Relaxed structures: MoNbS4

One point defect at a time was put into MoNbS4: S vacancy (next to 3 Nb); Mo vacancy; Mo interstitial. The perfect cell has 24 atoms. Its lattice was held, and the atoms relaxed.

A neutral S vacancy (next to 3 Nb) in MoNbS4 (P-6m2), 24-atom cell, relaxed in PBE+D3(BJ):
{"group": "P3m1", "cell": {"a": 6.452, "c": 11.967}, "sites": [["Mo", "1a", 0, 0, 0.5003], ["Mo", "3d", 0.5001, 0.0001, 0.5005], ["Nb", "1c", "2/3", "1/3", 0.9961], ["Nb", "3d", 0.1791, 0.3582, 0.9974], ["S", "1a", 0, 0, 0.8895], ["S", "1c", "2/3", "1/3", 0.3717], ["S", "1c", "2/3", "1/3", 0.6289], ["S", "3d", 0.0021, 0.5011, 0.8612], ["S", "3d", 0.1663, 0.3326, 0.629], ["S", "3d", 0.1666, 0.3332, 0.3718], ["S", "3d", 0.5016, 0.0032, 0.1335]]}

A neutral Mo vacancy in MoNbS4 (P-6m2), 24-atom cell, relaxed in PBE+D3(BJ):
{"group": "P-6m2", "cell": {"a": 6.452, "c": 11.967}, "sites": [["Mo", "3k", 0.1614, 0.3229, 0.5], ["Nb", "1c", "1/3", "2/3", 0], ["Nb", "3j", 0.3318, 0.1659, 0], ["S", "2h", "1/3", "2/3", 0.3734], ["S", "2i", "2/3", "1/3", 0.1326], ["S", "6n", 0.1669, 0.3339, 0.1336], ["S", "6n", 0.3235, 0.1618, 0.3716]]}

A neutral Mo interstitial in MoNbS4 (P-6m2), 24-atom cell, relaxed in PBE+D3(BJ):
{"group": "P3m1", "cell": {"a": 6.452, "c": 11.967}, "sites": [["Mo", "1b", "1/3", "2/3", 0.0198], ["Mo", "1b", "1/3", "2/3", 0.499], ["Mo", "3d", 0.3307, 0.1654, 0.5], ["Nb", "1b", "1/3", "2/3", 0.7613], ["Nb", "3d", 0.3379, 0.1689, 0.0203], ["S", "1a", 0, 0, 0.3697], ["S", "1a", 0, 0, 0.6297], ["S", "1c", "2/3", "1/3", 0.1545], ["S", "1c", "2/3", "1/3", 0.8845], ["S", "3d", 0.1656, 0.3312, 0.8881], ["S", "3d", 0.169, 0.338, 0.1503], ["S", "3d", 0.5001, 0.0001, 0.3718], ["S", "3d", 0.5013, 0.0026, 0.63]]}
